Relaxed structures: CaV2O5

In CaV2O5, one O atom in 20 (next to 3 V) was replaced by H or Br. All runs used one cell of 32 atoms, in which the atoms and the lattice relaxed.

CaV2O5 (started in P21/m), spin-polarized, relaxed in PBEsol:
{"group": "Pmmn", "origin": 2, "cell": {"a": 3.556, "b": 11.273, "c": 4.883}, "sites": [["Ca", "2a", 0.25, 0.25, 0.8499], ["O", "2b", 0.25, 0.75, 0.4572], ["O", "4e", 0.25, 0.0735, 0.5303], ["O", "4e", 0.25, 0.6241, 0.945], ["V", "4e", 0.25, 0.5972, 0.6119]]}

H substituting for O (next to 3 V) in CaV2O5 (P21/m), 1 in 20, spin-polarized, relaxed in HSE06:
32
Lattice="-3.5484 -0.0158 5.0217 -3.5484 0.0158 -5.0217 3.5484 -11.3334 0.0364" pbc="T T T"
Ca -1.774 -5.734 -4.266
V -1.774 -1.75 -3.06
V -1.774 -9.589 -3.021
O -1.774 -7.676 -2.714
O -1.774 -3.688 -2.719
O 0.03 -9.318 -2.298
O -3.544 -1.983 -2.328
O -1.774 -0.008 -2.254
O -1.774 -11.313 -2.194
V -3.561 -3.94 -1.994
V -0.036 -7.383 -1.918
Ca -3.549 -0.023 -0.745
O -3.556 -4.215 -0.388
O 0.008 -4.215 -0.388
O -3.529 -7.03 -0.28
O -0.019 -7.03 -0.28
O -1.774 -9.933 0.44
O 1.774 -9.944 0.404
O -5.323 -1.418 0.365
O -1.774 -1.4 0.371
Ca -1.774 -5.593 0.668
V -1.774 -9.657 2.044
V -1.774 -1.727 1.972
O -3.486 -5.689 2.257
O -0.062 -5.689 2.257
O -1.774 -3.657 2.285
H -1.774 -7.672 2.507
O -0.03 -9.334 2.723
O -3.553 -1.999 2.693
V -3.536 -3.956 3.027
V 0.036 -7.399 3.103
Ca -3.548 -0.038 4.277

H substituting for O (next to 3 V) in CaV2O5 (P21/m), 1 in 20, spin-polarized, relaxed in r2SCAN:
32
Lattice="-3.5558 -0.0119 4.9356 -3.5558 0.0119 -4.9356 3.5558 -11.3235 0.0272" pbc="T T T"
Ca -1.778 -5.714 -4.168
V -1.778 -9.569 -3.012
V -1.778 -1.759 -3.04
O -1.778 -7.657 -2.634
O -1.778 -3.693 -2.642
O 0.028 -9.31 -2.286
O -3.552 -1.984 -2.305
O -1.778 -0.007 -2.271
O -1.778 -11.303 -2.218
V -0.023 -7.397 -1.867
V -3.57 -3.931 -1.922
Ca -3.556 -0.012 -0.753
O -3.571 -4.202 -0.298
O 0.016 -4.202 -0.298
O -3.539 -7.058 -0.211
O -0.017 -7.058 -0.211
O -1.778 -9.9 0.337
O 1.778 -9.907 0.303
O -5.334 -1.437 0.279
O -1.778 -1.418 0.284
Ca -1.778 -5.602 0.68
V -1.778 -1.731 1.904
V -1.778 -9.629 1.961
O -3.491 -5.685 2.269
O -0.065 -5.685 2.269
O -1.778 -3.658 2.265
H -1.778 -7.655 2.448
O -0.028 -9.322 2.65
O -3.559 -1.996 2.63
V -3.541 -3.943 3.014
V 0.023 -7.408 3.069
Ca -3.556 -0.024 4.183

Br substituting for O (next to 3 V) in CaV2O5 (P21/m), 1 in 20, spin-polarized, relaxed in HSE06:
32
Lattice="-3.5573 -0.1619 5.1936 -3.5573 0.1619 -5.1936 3.5573 -11.7329 0.3796" pbc="T T T"
Ca -1.779 -5.524 -4.364
V -1.779 -1.766 -2.909
V -1.779 -9.895 -2.586
O -1.779 -3.715 -2.579
O -1.779 -7.829 -2.51
O -3.586 -2.041 -2.203
O -5.336 0.065 -2.162
O 0.021 -9.458 -1.991
V -0.006 -7.478 -2.044
O -1.779 -0.117 -1.986
V -3.572 -3.985 -1.939
O -3.849 -7.063 -0.517
O 0.291 -7.063 -0.517
Ca -3.6 -0.128 -0.515
O -3.591 -4.322 -0.333
O 0.034 -4.322 -0.333
O -5.336 -1.763 0.671
O -1.779 -1.538 0.651
Ca -1.779 -5.346 0.793
O -1.779 -10.867 0.948
O 1.779 -10.445 1.028
Br -1.779 -8.06 1.374
O -3.56 -5.838 2.339
O 0.003 -5.838 2.339
V -1.779 -1.84 2.251
O -1.779 -3.839 2.506
V -1.779 -10.346 2.628
O -3.529 -2.203 2.991
V 0.006 -7.64 3.149
O -0.021 -9.62 3.203
V -3.543 -4.147 3.254
Ca -3.514 -0.29 4.679

Br substituting for O (next to 3 V) in CaV2O5 (P21/m), 1 in 20, spin-polarized, relaxed in PBEsol:
32
Lattice="-3.4796 -0.2294 5.1199 -3.4796 0.2294 -5.1199 3.4796 -11.7367 0.527" pbc="T T T"
Ca -1.74 -5.476 -4.265
V -1.74 -1.715 -2.867
O -1.74 -3.658 -2.557
O -1.74 -7.854 -2.454
V -1.74 -9.869 -2.384
O -3.497 -1.993 -2.124
O -1.74 -0.026 -1.99
V 0.039 -7.43 -1.936
V -3.5 -3.966 -1.872
O 0.054 -9.449 -1.788
O -1.74 -11.625 -1.554
Ca -3.487 -0.179 -0.457
O -3.679 -6.969 -0.363
O 0.2 -6.969 -0.363
O -3.513 -4.272 -0.241
O 0.033 -4.272 -0.241
O -5.219 -1.724 0.621
O -1.74 -1.532 0.619
Ca -1.74 -5.481 0.767
O 1.74 -10.521 1.133
O -1.74 -10.923 1.221
Br -1.74 -8.205 1.274
V -1.74 -1.852 2.245
O -3.454 -5.884 2.394
O -0.025 -5.884 2.394
O -1.74 -3.84 2.469
V -1.74 -10.318 2.8
O -3.462 -2.222 2.996
V -0.039 -7.659 3.184
V -3.459 -4.195 3.248
O -0.054 -9.678 3.332
Ca -3.472 -0.408 4.662

Br substituting for O (next to 3 V) in CaV2O5 (P21/m), 1 in 20, spin-polarized, relaxed in r2SCAN:
32
Lattice="-3.5146 -0.2173 5.1481 -3.5146 0.2173 -5.1481 3.5146 -11.797 0.4995" pbc="T T T"
Ca -1.757 -5.501 -4.286
V -1.757 -1.74 -2.894
O -1.757 -3.695 -2.574
O -1.757 -7.877 -2.474
V -1.757 -9.929 -2.435
O -3.537 -2.012 -2.149
V 0.014 -7.475 -1.958
O -1.757 -0.066 -1.981
V -3.534 -3.978 -1.885
O 0.038 -9.498 -1.816
O -1.757 -11.703 -1.611
Ca -3.536 -0.163 -0.48
O -3.747 -7.021 -0.399
O 0.232 -7.021 -0.399
O -3.548 -4.297 -0.261
O 0.033 -4.297 -0.261
O -5.272 -1.763 0.624
O -1.757 -1.551 0.619
Ca -1.757 -5.481 0.779
O 1.757 -10.555 1.116
O -1.757 -10.976 1.173
Br -1.757 -8.212 1.331
V -1.757 -1.871 2.237
O -3.495 -5.901 2.383
O -0.02 -5.901 2.383
O -1.757 -3.869 2.473
V -1.757 -10.388 2.787
O -3.492 -2.229 2.999
V -0.014 -7.692 3.19
O -0.038 -9.716 3.332
V -3.495 -4.196 3.263
Ca -3.493 -0.38 4.668
